Crystal record: BaAgGe3 (I4mm)

BaAgGe3 was derived from BaAgGa3 (I4mm) by replacing Ga by Ge.

How was it computed?
Our DFT code relaxed the cell in PBEsol, with our DFT code's soft PAW datasets, plane waves to 420 eV, Gaussian smearing of 0.1 eV. A copy was also relaxed with the machine-learned potential PET-OMAD-S.

Computing times, on virtual CPUs of a shared AMD EPYC server
Method | k-points | One run
PBEsol (our DFT code) | 9×9×9 | 47 s on 1 CPU
r2SCAN (our DFT code) | 9×9×9 | 74 s on 1 CPU
MS1 (VASP) | 9×9×9 | not given
HSE06 (our DFT code) | 7×7×7 | 67 s on 4 CPUs
PET-OMAD-S | n/a | under 1 s on 1 CPU
One run is the wall time to compute the 5-atom cell from scratch, at fixed geometry with those k-points, plus any analysis of its bands, orbitals and charges, which differs between methods.

PBEsol: This metal's shear constants change too much with the k-mesh or smearing to give. The plasma energy is the unscreened one, from the bands' slopes on the Fermi surface, which was sampled on a fine grid of its own, and not on the k-mesh. It is not the plasmon's energy, which is shifted by transitions between bands. Among metals that have been measured, Drude fits to optical data mostly come within 10% of such values for simple and noble metals. They are up to about 40% lower for transition metals and their compounds, and lower still for strongly correlated ones. The mean over directions is a root mean square, and can be far from the value in any one direction: here the values in the basal plane and along c differ by a factor of up to 2.7. The resistivity is only the part that phonons cause in a perfect, ordered crystal, by the Boltzmann equation with harmonic phonons and no thermal expansion. In tests, half of 74 compounds measured 1.1 to 2 times r2SCAN's value, or 1.2 to 2.1 times PBEsol's, in part from their defects. A quarter measured more, carbides often several times as much, and a few about a third less than was computed. The mean over directions is the inverse of the mean conductivity, and is near a polycrystal's value.

Where are the atoms?
data_BaAgGe3
_symmetry_space_group_name_H-M 'I4mm'
_symmetry_Int_Tables_number 107
_cell_length_a 4.62
_cell_length_b 4.62
_cell_length_c 10.422
_cell_angle_alpha 90
_cell_angle_beta 90
_cell_angle_gamma 90
loop_
_atom_site_label
_atom_site_fract_x
_atom_site_fract_y
_atom_site_fract_z
Ge1 0 0 0.3824
Ge2 0 0.5 0.2518
Ag1 0 0 0.6329
Ba1 0 0 0.9968

What does the calculation predict?
Property | Method and value
Formation energy (eV/atom) | PBEsol gives −0.401, PET-OMAD-S gives −0.383
Volume per atom (Å³) | PBEsol gives 22.25, PET-OMAD-S gives 22.37
Resistivity from phonons at 300 K (mean over directions), in μΩ cm | PBEsol gives 16.4
Drude plasma energy (mean over directions), in eV | PBEsol gives 4.88

It has no band gap in PBEsol. It has none in HSE06 either.

What is known of its stability?
At 0 K, PBEsol finds no imaginary vibration in a supercell of 135 atoms.